Computed properties of ZrTa2 (P63/mmc)

The starting structure is a calculated one from the Open Quantum Materials Database.

How was it computed?
The geometry is from r2SCAN (our DFT code, 500 eV cutoff) under symmetry constraints. Single-point runs followed with the hybrid HSE06 (our DFT code). Values from PBEsol (our DFT code) and the machine-learned potential PET-MAD-S 1.6 follow a separate relaxation.

Computing times, on virtual CPUs of a shared AMD EPYC server
Method | k-points | One run
r2SCAN (our DFT code) | 7×7×4 | 61 s on 1 CPU
r2SCAN (VASP) | 7×7×4 | not given
PBEsol (our DFT code) | 7×7×4 | 31 s on 1 CPU
MVS (VASP) | 7×7×4 | not given
r2SCAN+D3(BJ) (our DFT code) | 7×7×4 | 40 s on 1 CPU
HSE06 (our DFT code) | 7×7×4 | 78 s on 8 CPUs
HISS (our DFT code) | 7×7×4 | 86 s on 8 CPUs
PET-MAD-S 1.6 | n/a | under 1 s on 1 CPU
One run is the wall time to compute the 12-atom cell from scratch, at fixed geometry with those k-points, plus any analysis of its bands, orbitals and charges, which differs between methods.

HSE06 tends to make a metal's bands too wide and its moments too large, so a GGA is often nearer to measurement. The density of states is a broadened average over interpolated bands, and can be 20% or more from the value at the Fermi level itself.

Where are the atoms?
The crystal is hexagonal (P63/mmc). Its primitive cell in extended XYZ format, in Å:
12
Lattice="5.5726 0 0 -2.7863 4.826 0 0 0 8.9441" pbc="T T T"
Zr 0 3.217 0.567
Zr 2.786 1.609 8.377
Zr 2.786 1.609 5.039
Zr 0 3.217 3.905
Ta 0 0 0
Ta 0 0 4.472
Ta 2.786 3.181 2.236
Ta 0 1.645 6.708
Ta -1.362 4.003 6.708
Ta 4.148 0.823 2.236
Ta 1.425 0.823 2.236
Ta 1.362 4.003 6.708

What is known of its stability?
At 0 K, PBEsol finds no imaginary vibration at the zone centre. In r2SCAN it is unstable against its elements.

What does the calculation predict?
Property | r2SCAN | HSE06 | PBEsol | PET-MAD-S 1.6
Formation energy (eV/atom) | 0.054 | n/a | 0.036 | −0.060
Volume per atom (Å³) | 20.04 | n/a | 19.55 | 20.33
Bulk modulus (GPa) | n/a | n/a | 165 | 138
Density of states within 0.4 eV of E_F (states/eV per atom) | 1.44 | 1.32 | 1.34 | n/a
Highest phonon at Γ (cm⁻¹) | n/a | n/a | 221 | 199

It has no band gap in r2SCAN, and the states at the Fermi level are mainly Ta d and Zr d. It has none in HSE06 or HISS either.